Relaxed structures: Fe2CoNi

Superlattices of Fe2CoNi and Fe2CuNi were built with (001) interfaces. Each has n planes of Co and then n of Cu, and n was varied. Each stands free: its atoms and lattice relaxed, so the two kinds of layer share one in-plane lattice. The two pure crystals are given unstrained, in the same structure.

Fe4CoCuNi2 (P4/mmm), 2 + 2 superlattice, spin-polarized, relaxed in PBE (VASP):
{"group": "P4/mmm", "cell": {"a": 2.525, "c": 28.798}, "sites": [["Co", "2h", 0.5, 0.5, 0.377], ["Cu", "2h", 0.5, 0.5, 0.1269], ["Fe", "2g", 0, 0, 0.0616], ["Fe", "2g", 0, 0, 0.1922], ["Fe", "2g", 0, 0, 0.3156], ["Fe", "2g", 0, 0, 0.4382], ["Ni", "1c", 0.5, 0.5, 0], ["Ni", "1d", 0.5, 0.5, 0.5], ["Ni", "2h", 0.5, 0.5, 0.2537]]}
